Relaxed structures: AlB3As4

Hydrostatic pressure was applied to AlB3As4. The atoms and the lattice relaxed at each pressure.

AlB3As4 (Imm2), unstable to distortion according to a learned potential, relaxed in LDA (CP2K):
{"group": "Imm2", "cell": {"a": 3.479, "b": 24.375, "c": 5.768}, "sites": [["Al", "4d", 0, 0.3999, 0.9037], ["As", "2a", 0, 0, 0.734], ["As", "2b", 0, 0.5, 0.7364], ["As", "4d", 0, 0.1555, 0.2518], ["As", "4d", 0, 0.2292, 0.7659], ["As", "4d", 0, 0.3931, 0.3162], ["B", "2a", 0, 0, 0.4048], ["B", "2b", 0, 0.5, 0.3939], ["B", "4d", 0, 0.1509, 0.897], ["B", "4d", 0, 0.2324, 0.3975]]}

AlB3As4 (Imm2), at 1.5 GPa, relaxed in r2SCAN+D3(BJ) (VASP):
{"group": "Imm2", "cell": {"a": 3.495, "b": 24.484, "c": 5.793}, "sites": [["Al", "4d", 0, 0.1008, 0.902], ["As", "2a", 0, 0, 0.7402], ["As", "2b", 0, 0.5, 0.7375], ["As", "4d", 0, 0.1081, 0.3123], ["As", "4d", 0, 0.2705, 0.7652], ["As", "4d", 0, 0.3449, 0.2517], ["B", "2a", 0, 0, 0.3974], ["B", "2b", 0, 0.5, 0.4099], ["B", "4d", 0, 0.2679, 0.3967], ["B", "4d", 0, 0.3487, 0.8963]]}

AlB3As4 (Imm2), at 1.5 GPa, relaxed in rev-vdW-DF2 (VASP):
{"group": "Imm2", "cell": {"a": 3.526, "b": 24.648, "c": 5.83}, "sites": [["Al", "4d", 0, 0.3998, 0.0964], ["As", "2a", 0, 0, 0.2658], ["As", "2b", 0, 0.5, 0.2629], ["As", "4d", 0, 0.1553, 0.7477], ["As", "4d", 0, 0.2293, 0.2346], ["As", "4d", 0, 0.3929, 0.6838], ["B", "2a", 0, 0, 0.5947], ["B", "2b", 0, 0.5, 0.6061], ["B", "4d", 0, 0.1511, 0.1033], ["B", "4d", 0, 0.2324, 0.6028]]}

AlB3As4 (Imm2), at 1.5 GPa, relaxed in LDA (CP2K):
{"group": "Imm2", "cell": {"a": 3.461, "b": 24.213, "c": 5.749}, "sites": [["Al", "4d", 0, 0.4006, 0.9044], ["As", "2a", 0, 0, 0.7317], ["As", "2b", 0, 0.5, 0.7334], ["As", "4d", 0, 0.1553, 0.2527], ["As", "4d", 0, 0.2291, 0.7667], ["As", "4d", 0, 0.3935, 0.3169], ["B", "2a", 0, 0, 0.4022], ["B", "2b", 0, 0.5, 0.3917], ["B", "4d", 0, 0.1506, 0.8979], ["B", "4d", 0, 0.2324, 0.3986]]}

AlB3As4 (Imm2), at 3 GPa, relaxed in r2SCAN+D3(BJ) (VASP):
{"group": "Imm2", "cell": {"a": 3.48, "b": 24.329, "c": 5.774}, "sites": [["Al", "4d", 0, 0.3999, 0.9028], ["As", "2a", 0, 0, 0.7362], ["As", "2b", 0, 0.5, 0.7381], ["As", "4d", 0, 0.1548, 0.2524], ["As", "4d", 0, 0.2295, 0.7652], ["As", "4d", 0, 0.3921, 0.313], ["B", "2a", 0, 0, 0.4082], ["B", "2b", 0, 0.5, 0.3958], ["B", "4d", 0, 0.1511, 0.897], ["B", "4d", 0, 0.2322, 0.3972]]}

AlB3As4 (Imm2), at 3 GPa, relaxed in rev-vdW-DF2 (VASP):
{"group": "Imm2", "cell": {"a": 3.51, "b": 24.477, "c": 5.81}, "sites": [["Al", "4d", 0, 0.4005, 0.0957], ["As", "2a", 0, 0, 0.268], ["As", "2b", 0, 0.5, 0.266], ["As", "4d", 0, 0.1551, 0.7467], ["As", "4d", 0, 0.2292, 0.234], ["As", "4d", 0, 0.3933, 0.683], ["B", "2a", 0, 0, 0.5975], ["B", "2b", 0, 0.5, 0.6084], ["B", "4d", 0, 0.1508, 0.1023], ["B", "4d", 0, 0.2325, 0.6019]]}

AlB3As4 (Imm2), at 3 GPa, relaxed in LDA (CP2K):
{"group": "Imm2", "cell": {"a": 3.445, "b": 24.068, "c": 5.732}, "sites": [["Al", "4d", 0, 0.4013, 0.9051], ["As", "2a", 0, 0, 0.7296], ["As", "2b", 0, 0.5, 0.7301], ["As", "4d", 0, 0.1551, 0.2536], ["As", "4d", 0, 0.2291, 0.7674], ["As", "4d", 0, 0.3938, 0.3175], ["B", "2a", 0, 0, 0.3997], ["B", "2b", 0, 0.5, 0.3893], ["B", "4d", 0, 0.1504, 0.8989], ["B", "4d", 0, 0.2324, 0.3997]]}

AlB3As4 (Imm2), at 4.5 GPa, relaxed in r2SCAN+D3(BJ) (VASP):
{"group": "Imm2", "cell": {"a": 3.465, "b": 24.188, "c": 5.757}, "sites": [["Al", "4d", 0, 0.4006, 0.9031], ["As", "2a", 0, 0, 0.7338], ["As", "2b", 0, 0.5, 0.735], ["As", "4d", 0, 0.1547, 0.2533], ["As", "4d", 0, 0.2294, 0.7665], ["As", "4d", 0, 0.3927, 0.3135], ["B", "2a", 0, 0, 0.4053], ["B", "2b", 0, 0.5, 0.3935], ["B", "4d", 0, 0.1508, 0.898], ["B", "4d", 0, 0.2322, 0.3986]]}

AlB3As4 (Imm2), at 4.5 GPa, relaxed in rev-vdW-DF2 (VASP):
{"group": "Imm2", "cell": {"a": 3.493, "b": 24.33, "c": 5.792}, "sites": [["Al", "4d", 0, 0.0988, 0.905], ["As", "2a", 0, 0, 0.7312], ["As", "2b", 0, 0.5, 0.7298], ["As", "4d", 0, 0.1063, 0.3175], ["As", "4d", 0, 0.2708, 0.7669], ["As", "4d", 0, 0.3451, 0.2541], ["B", "2a", 0, 0, 0.3895], ["B", "2b", 0, 0.5, 0.4001], ["B", "4d", 0, 0.2676, 0.3993], ["B", "4d", 0, 0.3495, 0.8986]]}

AlB3As4 (Imm2), at 4.5 GPa, relaxed in LDA (CP2K):
{"group": "Imm2", "cell": {"a": 3.429, "b": 23.941, "c": 5.714}, "sites": [["Al", "4d", 0, 0.4019, 0.9057], ["As", "2a", 0, 0, 0.7276], ["As", "2b", 0, 0.5, 0.728], ["As", "4d", 0, 0.1551, 0.2543], ["As", "4d", 0, 0.229, 0.768], ["As", "4d", 0, 0.3941, 0.3182], ["B", "2a", 0, 0, 0.3975], ["B", "2b", 0, 0.5, 0.3877], ["B", "4d", 0, 0.1502, 0.8996], ["B", "4d", 0, 0.2324, 0.4005]]}
